Relaxed structures: LiSr2CoN2

In LiSr2CoN2, the spins of the Co atoms were started parallel, alternating in sign from one plane of Co to the next, or absent. The atoms, the lattice and the sizes of the moments relaxed in each state.

LiSr2CoN2 (P42/mnm), spins ferromagnetic, relaxed in PBE (VASP):
{"group": "P4_2/mnm", "cell": {"a": 5.399, "c": 7.375}, "sites": [["Co", "2a", 0, 0, 0], ["Li", "2b", 0, 0, 0.5], ["N", "4g", 0.2356, 0.7644, 0], ["Sr", "4d", 0, 0.5, 0.25]]}

LiSr2CoN2 (P42/mnm), spins alternating (001) planes, relaxed in PBE (VASP):
{"group": "P4_2/mnm", "cell": {"a": 5.401, "c": 7.372}, "sites": [["Co", "2a", 0, 0, 0], ["Li", "2b", 0, 0, 0.5], ["N", "4g", 0.2353, 0.7647, 0], ["Sr", "4d", 0, 0.5, 0.25]]}

LiSr2CoN2 (P42/mnm), no spin, relaxed in PBE (VASP):
{"group": "P4_2/mnm", "cell": {"a": 5.348, "c": 7.432}, "sites": [["Co", "2a", 0, 0, 0], ["Li", "2b", 0, 0, 0.5], ["N", "4g", 0.234, 0.766, 0], ["Sr", "4d", 0, 0.5, 0.25]]}
